TmDyFe4Ni6 (Pmmm)

The starting structure is that of LaYNi10 (Pmmm), with La replaced by Tm, the Ni on one of its sites replaced by Fe, and Y replaced by Dy.

VASP relaxed the atoms and the lattice in PBE, with PBE PAW potentials (Fe_pv, Ni_pv, Dy_3, Tm_3), a 520 eV cutoff, Gaussian smearing of 0.1 eV and 7×6×3 k-points along the computed cell's own vectors. The spins are collinear and spin–orbit coupling is left out, so no moment has an orbital part. An atom's moment is the part within a sphere round it, so the atoms' moments needn't add up to the cell's. In a test, such moments on V to Ni lay typically 0.2 to 0.4 μB from measured ordered moments. In a test, a search of spin orders like the one below ended with antiparallel spins for three in four known antiferromagnets, and with parallel ones for seven in eight ferromagnets.

Computing times, on virtual CPUs of a shared server
Method | k-points | Work | Runs | Total CPU time
PBE (VASP) | 7×6×3 | 1 cell of 12 atoms, relaxed | 6 | 10 h
A total includes any relaxation, mostly from another method's geometry, and further runs for band edges, spin states, other properties or references, whose cells and meshes can differ.

The 4f electrons of Dy are frozen in the core, as in Dy³⁺, so no computed moment includes theirs. By Hund's rules the free ion has 10 μB, from spin and orbit together, and a crystal's field can lower that. The 4f electrons of Tm are frozen in the core, as in Tm³⁺, so no computed moment includes theirs. By Hund's rules the free ion has 7 μB, from spin and orbit together, and a crystal's field can lower that. The PBE formation energy is against the pure elements, each relaxed by the same method, and has no fitted corrections. In a test on known compounds, such values lay typically 0.05 eV per atom from measured enthalpies, and over 0.18 in one case of ten. It doesn't show whether the crystal is stable against other compounds.

The crystal is orthorhombic (Pmmm). Its 12-atom cell in JSON:
{"lattice_angstrom": [[4.0251, 0.0, 0.0], [0.0, 4.7804, 0.0], [0.0, 0.0, 8.6504]], "species": ["Fe", "Fe", "Fe", "Fe", "Ni", "Ni", "Ni", "Ni", "Ni", "Ni", "Dy", "Tm"], "fractional": [[0.5, 0.7496, 0.2489], [0.5, 0.2504, 0.7511], [0.5, 0.2504, 0.2489], [0.5, 0.7496, 0.7511], [0.0, 0.5, 0.322], [0.0, 0.0, 0.8267], [0.0, 0.0, 0.1733], [0.0, 0.5, 0.678], [0.5, 0.5, 0.5], [0.5, 0.0, 0.0], [0.0, 0.0, 0.5], [0.0, 0.5, 0.0]]}

Spin moments in μB, without the 4f electrons of Dy and Tm, in the same order of atoms:
PBE: 2.44 2.44 2.44 2.44 0.46 0.46 0.46 0.46 0.46 0.44 −0.31 −0.33

Property | Method and value
Net spin moment of the 12-atom cell, without the 4f electrons of Dy and Tm | PBE gives 11.48 μB
Formation energy | PBE gives −0.242 eV/atom
Volume | PBE gives 13.87 Å³ per atom

In PBE the state given has parallel spins, and no gap or one of under 0.1 eV. Its spins started with sizes of 3 μB on Fe and 1.5 μB on Ni. The crystal was first relaxed from a start with parallel spins, and two other patterns of signs were then tried at that geometry. The first state is the one given. The nearest other had antiparallel spins that cancel, and lay 12 meV per atom of Fe or Ni above it. An order that wasn't tried may lie lower. The relaxation kept the symmetry of the atoms and their starting spins. Any distortions of under 0.02 Å were then averaged out.